Trigonal Na3HCl2 from first principles

Na3HCl2 was derived from Rb3HCl2 (P-3m1) by replacing Rb by Na.

How was it computed?
r2SCAN: meta-GGA DFT (our DFT code), gave the structure
PBEsol: plane-wave DFT (our DFT code), relaxed for itself
RPA@r2SCAN: random-phase approximation (VASP), at the r2SCAN geometry

Computing times, on virtual CPUs of a shared AMD EPYC server
Method | k-points | One run
r2SCAN (our DFT code) | 8×8×3 | 14 s on 1 CPU
PBEsol (our DFT code) | 8×8×3 | 9.7 s on 1 CPU
r2SCAN+rVV10 (VASP) | 8×8×3 | not given
DSH (VASP) | 4×4×2 | not given
HSE06 (Quantum ESPRESSO) | 4×4×2 | not given
RPA@r2SCAN (VASP) | n/a | not given
HSE06+BSE (VASP) | 10×10×4 | not given
One run is the wall time to compute the 6-atom cell from scratch, at fixed geometry with those k-points, plus any analysis of its bands, orbitals and charges, which differs between methods. One run of DSH (VASP) leaves out the run for its permittivity. The time of a method with +BSE in its name includes its semilocal bands and screening, but not the run whose gap it borrows. The RPA's time for a cell covers about twenty starts of its program, on the primitive cell and several k-meshes, which count as one run.

The RPA's numerical error is about 5 meV per atom in a crystal with a clear gap and 15 in one without, or at times three times that, so it doesn't resolve smaller differences.

Where are the atoms?
data_Na3HCl2
_symmetry_space_group_name_H-M 'P-3m1'
_symmetry_Int_Tables_number 164
_cell_length_a 3.821
_cell_length_b 3.821
_cell_length_c 9.36
_cell_angle_alpha 90
_cell_angle_beta 90
_cell_angle_gamma 120
loop_
_atom_site_label
_atom_site_fract_x
_atom_site_fract_y
_atom_site_fract_z
H1 0 0 0.5
Cl1 0.6667 0.3333 0.1779
Na1 0 0 0
Na2 0.3333 0.6667 0.3559

What does the calculation predict?
Property | r2SCAN | PBEsol | RPA@r2SCAN
Band gap (eV) | 4.75 | 3.90 | n/a
Formation energy (eV/atom) | −1.461 | −1.276 | −1.506
Volume per atom (Å³) | 19.72 | 19.60 | n/a
Mean static permittivity | 7.7 | 8.5 | n/a
Bulk modulus (GPa) | n/a | 24 | n/a
Harmonic-mean electron mass (m_e) | 0.420 | 0.404 | n/a

In r2SCAN the gap is indirect; the valence edge is mainly H s; the conduction edge is mainly Na s and Cl s. The hybrid DSH in the program VASP disagrees on the band gap, giving 7.11 eV. GAM in the program VASP disagrees on the mean static permittivity, giving 11.6. Excitons were added by the Bethe-Salpeter equation (HSE06+BSE, in VASP), on PBEsol bands moved rigidly to the gap of HSE06. In tests, such excitons' binding energies lay up to 35% above those of published calculations. The ions are held still. In a polar crystal their screening weakens the real binding, at times severalfold if it is well under 1 eV. The equation's k-mesh and limited bands can put its refractive index 5% off, or 10% near the absorption edge. HSE06's gap is often 1 to 3 eV too narrow in a wide-gap crystal, and about 1 eV in a thin film, which puts the excitons too low by as much, and an index up to 15% too high. In HSE06+BSE, the lowest direct exciton's binding energy is 1.49 eV, the lowest bright exciton's energy is 4.08 eV and the mean refractive index at 589 nm is 1.86. The binding energy counts from the smallest direct gap, and that exciton is bright.

What is known of its stability?
At 0 K, r2SCAN finds no imaginary vibration at the zone centre.